Relaxed structures: Ti10ON

A uniaxial stress strained Ti10ON along [001]. Positive strain is tensile. Indices refer to the conventional cell of the ordered crystal (P-1). The atoms and the rest of the lattice relaxed, so that the only stress is the imposed one.

Ti10ON (P-1), relaxed in HSE06:
{"group": "P-1", "cell": {"a": 5.089, "b": 5.56, "c": 7.542, "alpha": 108.63, "beta": 90.04, "gamma": 117.2}, "sites": [["N", "1b", 0, 0, 0.5], ["O", "1a", 0, 0, 0], ["Ti", "2i", 0.0358, 0.3969, 0.6458], ["Ti", "2i", 0.1575, 0.0004, 0.748], ["Ti", "2i", 0.2251, 0.791, 0.0527], ["Ti", "2i", 0.3656, 0.4021, 0.1461], ["Ti", "2i", 0.4291, 0.2046, 0.4492]]}

Ti10ON (P-1), -1% uniaxial strain along [001], relaxed in r2SCAN:
{"group": "P-1", "cell": {"a": 5.135, "b": 5.589, "c": 7.5, "alpha": 71.36, "beta": 89.76, "gamma": 62.76}, "sites": [["N", "1b", 0, 0, 0.5], ["O", "1a", 0, 0, 0], ["Ti", "2i", 0.0386, 0.5971, 0.1465], ["Ti", "2i", 0.1581, 0.9981, 0.252], ["Ti", "2i", 0.2257, 0.2054, 0.5481], ["Ti", "2i", 0.3575, 0.6018, 0.6481], ["Ti", "2i", 0.4335, 0.7948, 0.9466]]}

Ti10ON (P-1), -1% uniaxial strain along [001], relaxed in PBEsol:
{"group": "P-1", "cell": {"a": 5.079, "b": 5.539, "c": 7.437, "alpha": 71.29, "beta": 89.69, "gamma": 62.85}, "sites": [["N", "1b", 0, 0, 0.5], ["O", "1a", 0, 0, 0], ["Ti", "2i", 0.036, 0.5974, 0.1465], ["Ti", "2i", 0.1606, 0.9968, 0.2519], ["Ti", "2i", 0.2254, 0.2069, 0.5472], ["Ti", "2i", 0.3593, 0.6019, 0.6486], ["Ti", "2i", 0.4335, 0.7951, 0.9464]]}

Ti10ON (P-1), -1% uniaxial strain along [001], relaxed in HSE06:
{"group": "P-1", "cell": {"a": 5.109, "b": 5.568, "c": 7.466, "alpha": 108.46, "beta": 90.03, "gamma": 117.28}, "sites": [["N", "1b", 0, 0, 0.5], ["O", "1a", 0, 0, 0], ["Ti", "2i", 0.0391, 0.3976, 0.6467], ["Ti", "2i", 0.1571, 0.0006, 0.7482], ["Ti", "2i", 0.2264, 0.792, 0.0526], ["Ti", "2i", 0.3633, 0.403, 0.147], ["Ti", "2i", 0.4292, 0.2035, 0.4492]]}

Ti10ON (P-1), +1% uniaxial strain along [001], relaxed in r2SCAN:
{"group": "P-1", "cell": {"a": 5.092, "b": 5.572, "c": 7.651, "alpha": 70.99, "beta": 89.65, "gamma": 62.94}, "sites": [["N", "1b", 0, 0, 0.5], ["O", "1a", 0, 0, 0], ["Ti", "2i", 0.0303, 0.5993, 0.1443], ["Ti", "2i", 0.1601, 0.9974, 0.2523], ["Ti", "2i", 0.2224, 0.2088, 0.547], ["Ti", "2i", 0.3622, 0.6041, 0.6464], ["Ti", "2i", 0.4329, 0.7925, 0.9458]]}

Ti10ON (P-1), +1% uniaxial strain along [001], relaxed in PBEsol:
{"group": "P-1", "cell": {"a": 5.041, "b": 5.522, "c": 7.588, "alpha": 70.9, "beta": 89.65, "gamma": 62.98}, "sites": [["N", "1b", 0, 0, 0.5], ["O", "1a", 0, 0, 0], ["Ti", "2i", 0.0294, 0.599, 0.1448], ["Ti", "2i", 0.161, 0.9967, 0.2522], ["Ti", "2i", 0.2228, 0.2095, 0.5465], ["Ti", "2i", 0.3638, 0.6035, 0.6472], ["Ti", "2i", 0.4332, 0.7928, 0.9462]]}

Ti10ON (P-1), +1% uniaxial strain along [001], relaxed in HSE06:
{"group": "P-1", "cell": {"a": 5.07, "b": 5.553, "c": 7.617, "alpha": 108.79, "beta": 90.06, "gamma": 117.14}, "sites": [["N", "1b", 0, 0, 0.5], ["O", "1a", 0, 0, 0], ["Ti", "2i", 0.0331, 0.3962, 0.645], ["Ti", "2i", 0.1584, 0.0004, 0.7478], ["Ti", "2i", 0.2239, 0.79, 0.0531], ["Ti", "2i", 0.3682, 0.4015, 0.145], ["Ti", "2i", 0.4292, 0.206, 0.4493]]}

Ti10ON (P-1), +2% uniaxial strain along [001], relaxed in r2SCAN:
{"group": "P-1", "cell": {"a": 5.071, "b": 5.563, "c": 7.727, "alpha": 70.79, "beta": 89.56, "gamma": 63.04}, "sites": [["N", "1b", 0, 0, 0.5], ["O", "1a", 0, 0, 0], ["Ti", "2i", 0.0263, 0.6002, 0.143], ["Ti", "2i", 0.1613, 0.9968, 0.2525], ["Ti", "2i", 0.2207, 0.2107, 0.546], ["Ti", "2i", 0.3641, 0.6052, 0.6458], ["Ti", "2i", 0.4323, 0.7916, 0.9451]]}

Ti10ON (P-1), +2% uniaxial strain along [001], relaxed in PBEsol:
{"group": "P-1", "cell": {"a": 5.021, "b": 5.513, "c": 7.663, "alpha": 70.67, "beta": 89.54, "gamma": 63.08}, "sites": [["N", "1b", 0, 0, 0.5], ["O", "1a", 0, 0, 0], ["Ti", "2i", 0.0255, 0.5998, 0.1435], ["Ti", "2i", 0.1619, 0.9958, 0.2525], ["Ti", "2i", 0.2212, 0.2115, 0.5453], ["Ti", "2i", 0.3653, 0.6045, 0.6468], ["Ti", "2i", 0.4326, 0.7922, 0.9453]]}

Ti10ON (P-1), +2% uniaxial strain along [001], relaxed in HSE06:
{"group": "P-1", "cell": {"a": 5.051, "b": 5.547, "c": 7.693, "alpha": 108.95, "beta": 90.08, "gamma": 117.07}, "sites": [["N", "1b", 0, 0, 0.5], ["O", "1a", 0, 0, 0], ["Ti", "2i", 0.0301, 0.3955, 0.6441], ["Ti", "2i", 0.1592, 0.0002, 0.7475], ["Ti", "2i", 0.2225, 0.789, 0.0534], ["Ti", "2i", 0.3706, 0.4007, 0.144], ["Ti", "2i", 0.4292, 0.2075, 0.4495]]}

Ti10ON (P-1), +2% uniaxial strain along [001], other dimensions held, relaxed in r2SCAN:
{"group": "P-1", "cell": {"a": 5.112, "b": 5.588, "c": 7.727, "alpha": 70.74, "beta": 89.54, "gamma": 62.98}, "sites": [["N", "1b", 0, 0, 0.5], ["O", "1a", 0, 0, 0], ["Ti", "2i", 0.0292, 0.5995, 0.1434], ["Ti", "2i", 0.1594, 0.9968, 0.2526], ["Ti", "2i", 0.2214, 0.2095, 0.5456], ["Ti", "2i", 0.3611, 0.605, 0.6464], ["Ti", "2i", 0.4319, 0.793, 0.945]]}

Ti10ON (P-1), +2% uniaxial strain along [001], other dimensions held, relaxed in PBEsol:
{"group": "P-1", "cell": {"a": 5.059, "b": 5.536, "c": 7.663, "alpha": 70.6, "beta": 89.37, "gamma": 63.1}, "sites": [["N", "1b", 0, 0, 0.5], ["O", "1a", 0, 0, 0], ["Ti", "2i", 0.0264, 0.5995, 0.1429], ["Ti", "2i", 0.1611, 0.9943, 0.2527], ["Ti", "2i", 0.2211, 0.2119, 0.5432], ["Ti", "2i", 0.3614, 0.605, 0.6476], ["Ti", "2i", 0.4313, 0.7945, 0.9437]]}

Ti10ON (P-1), +2% uniaxial strain along [001], other dimensions held, relaxed in HSE06:
{"group": "P-1", "cell": {"a": 5.091, "b": 5.573, "c": 7.693, "alpha": 108.99, "beta": 90.01, "gamma": 117.17}, "sites": [["N", "1b", 0, 0, 0.5], ["O", "1a", 0, 0, 0], ["Ti", "2i", 0.0324, 0.3956, 0.6445], ["Ti", "2i", 0.1578, 0.0008, 0.7476], ["Ti", "2i", 0.2232, 0.7899, 0.0529], ["Ti", "2i", 0.3681, 0.4012, 0.1445], ["Ti", "2i", 0.4283, 0.2057, 0.4493]]}
